Relaxed structures: HfZrSn2S8

Sheets with different numbers of layers were taken from layered HfZrSn2S8, stacked as in the bulk. Each sheet stands free in vacuum, and its atoms and in-plane lattice relaxed.

HfZrSn2S8 (Pm), relaxed in r2SCAN+D3(BJ) (VASP):
{"group": "Pm", "cell": {"a": 8.642, "b": 3.647, "c": 8.721, "beta": 94.06}, "sites": [["Hf", "1a", 0.0046, 0, 0.0079], ["S", "1a", 0.0426, 0, 0.7148], ["S", "1a", 0.4557, 0, 0.7918], ["S", "1a", 0.5392, 0, 0.2083], ["S", "1a", 0.9523, 0, 0.2866], ["S", "1b", 0.2066, 0.5, 0.0424], ["S", "1b", 0.2949, 0.5, 0.4612], ["S", "1b", 0.7078, 0.5, 0.537], ["S", "1b", 0.8012, 0.5, 0.9581], ["Sn", "1a", 0.5025, 0, 0.5031], ["Sn", "1b", 0.2483, 0.5, 0.7499], ["Zr", "1b", 0.7443, 0.5, 0.2388]]}

HfZrSn2S8 (Pm), relaxed in rev-vdW-DF2 (VASP):
{"group": "Pm", "cell": {"a": 8.617, "b": 3.654, "c": 8.714, "beta": 94.69}, "sites": [["Hf", "1a", 0.0055, 0, 0.0111], ["S", "1a", 0.0377, 0, 0.7148], ["S", "1a", 0.4586, 0, 0.795], ["S", "1a", 0.5377, 0, 0.2035], ["S", "1a", 0.9529, 0, 0.2896], ["S", "1b", 0.2085, 0.5, 0.0471], ["S", "1b", 0.2921, 0.5, 0.4578], ["S", "1b", 0.7128, 0.5, 0.5367], ["S", "1b", 0.7998, 0.5, 0.9557], ["Sn", "1a", 0.5038, 0, 0.5032], ["Sn", "1b", 0.2472, 0.5, 0.7497], ["Zr", "1b", 0.7433, 0.5, 0.2357]]}

A sheet of HfZrSn2S8 (Pm), 1 layer, relaxed in r2SCAN+D3(BJ) (VASP):
12
Lattice="3.6496 0 0 0 12.7094 0 0 0 16.02" pbc="T T F"
S 0 4.252 6.475
S 1.825 0.949 6.602
S 1.825 7.411 6.579
S 0 10.615 6.617
Zr 1.825 3.142 7.856
Sn 0 6.363 8.047
Sn 1.825 9.539 8.036
Hf 0 0.019 8.132
S 0 2.172 9.401
S 1.825 5.266 9.441
S 0 8.493 9.505
S 1.825 11.681 9.536

A sheet of HfZrSn2S8 (Pm), 1 layer, relaxed in rev-vdW-DF2 (VASP):
12
Lattice="3.652 0 0 0 12.7284 0 0 0 16.02" pbc="T T F"
S 0 4.243 6.427
S 1.826 0.916 6.607
S 1.826 7.421 6.556
S 0 10.665 6.621
Zr 1.826 3.131 7.797
Sn 1.826 9.559 8.038
Sn 0 6.366 8.05
Hf 0 0.036 8.187
S 0 2.218 9.392
S 1.826 5.233 9.436
S 0 8.505 9.532
S 1.826 11.715 9.586

A sheet of HfZrSn2S8 (Pm), 2 layers, relaxed in r2SCAN+D3(BJ) (VASP):
24
Lattice="3.6489 0 0 0 12.7051 0 0 0 21.8911" pbc="T T F"
S 0 4.25 6.459
S 1.824 7.403 6.542
S 1.824 0.973 6.551
S 0 10.609 6.559
Zr 1.824 3.145 7.851
Sn 0 6.359 8.014
Sn 1.824 9.539 7.984
Hf 0 0.024 8.064
S 0 2.155 9.376
S 1.824 5.272 9.42
S 0 8.498 9.458
S 1.824 11.684 9.465
S 0 10.654 12.421
S 1.824 1.113 12.48
S 0 4.327 12.504
S 1.824 7.384 12.515
Zr 1.824 9.556 13.809
Sn 1.824 3.25 13.925
Sn 0 0.072 13.958
Hf 0 6.435 14.026
S 0 8.566 15.337
S 0 2.21 15.397
S 1.824 5.381 15.427
S 1.824 11.696 15.366

A sheet of HfZrSn2S8 (Pm), 2 layers, relaxed in rev-vdW-DF2 (VASP):
24
Lattice="3.6538 0 0 0 12.7345 0 0 0 21.8911" pbc="T T F"
S 0 4.243 6.45
S 1.827 0.952 6.566
S 1.827 7.408 6.554
S 0 10.656 6.575
Zr 1.827 3.136 7.83
Sn 1.827 9.562 8.005
Hf 0 0.037 8.118
Sn 0 6.362 8.056
S 0 2.185 9.397
S 1.827 5.24 9.46
S 0 8.518 9.514
S 1.827 11.73 9.523
S 1.827 1.116 12.426
S 0 10.657 12.365
S 0 4.372 12.466
S 1.827 7.387 12.487
Zr 1.827 9.567 13.755
Sn 0 0.069 13.933
Sn 1.827 3.268 13.894
Hf 0 6.468 14.038
S 0 8.615 15.319
S 1.827 11.698 15.347
S 0 2.221 15.392
S 1.827 5.413 15.438
